Relaxed structures: MnNbSi2

Films of MnNbSi2 with (001) faces were cut to different thicknesses. Each has the bulk's composition, and bare surfaces. The in-plane lattice was held at the bulk's, and all atoms relaxed.

The (001) surface of MnNbSi2 (P21), 4.8 Å film, relaxed in PBEsol (doubtful):
8
Lattice="4.8061 0 0 0 4.7509 0 0 0 16.7381" pbc="T T F"
Si 4.162 0.486 6.395
Nb 1.794 1.315 6.817
Si 3.028 3.439 7.613
Mn 0.629 4.167 8.011
Mn 3.032 0.899 8.727
Si 0.625 1.627 9.125
Nb 4.197 3.751 9.922
Si 1.759 4.58 10.343

The (001) surface of MnNbSi2 (P21), 9.5 Å film, spin-polarized, relaxed in PBEsol:
16
Lattice="4.8061 0 0 0 4.7509 0 0 0 21.5072" pbc="T T F"
Nb 1.94 1.87 6.732
Si 3.039 4.183 7.179
Si 4.327 1.899 7.386
Mn 0.644 4.349 7.944
Mn 2.927 0.818 9.073
Si 1.177 2.208 9.09
Nb 3.765 3.166 9.862
Si 1.406 4.395 10.323
Si 3.809 0.828 11.184
Nb 1.362 2.058 11.645
Si 3.58 3.015 12.417
Mn 0.523 4.405 12.434
Mn 3.048 0.875 13.563
Si 1.924 3.325 14.121
Si 0.636 1.04 14.329
Nb 4.343 3.353 14.775

The (001) surface of MnNbSi2 (P21), 14.3 Å film, spin-polarized, relaxed in PBEsol:
24
Lattice="4.8061 0 0 0 4.7509 0 0 0 26.2763" pbc="T T F"
Nb 1.996 0.326 6.945
Si 3.163 2.488 7.313
Si 4.418 4.393 7.35
Mn 1.412 3.207 8.626
Mn 2.891 0.819 9.039
Si 0.444 1.113 8.996
Nb 3.983 3.241 9.902
Si 1.623 4.352 10.602
Si 3.877 0.976 11.341
Nb 1.526 1.996 11.265
Si 3.051 3.456 12.634
Mn 0.451 4.405 12.631
Mn 2.854 0.976 13.645
Si 0.648 1.925 13.643
Si 1.474 4.405 14.936
Nb 3.929 3.385 15.011
Si 4.027 1.029 15.675
Nb 1.58 2.14 16.375
Mn 0.488 4.562 17.237
Si 2.847 4.268 17.28
Mn 3.816 2.174 17.65
Si 2.015 0.989 18.926
Si 0.76 2.894 18.963
Nb 4.399 0.304 19.332
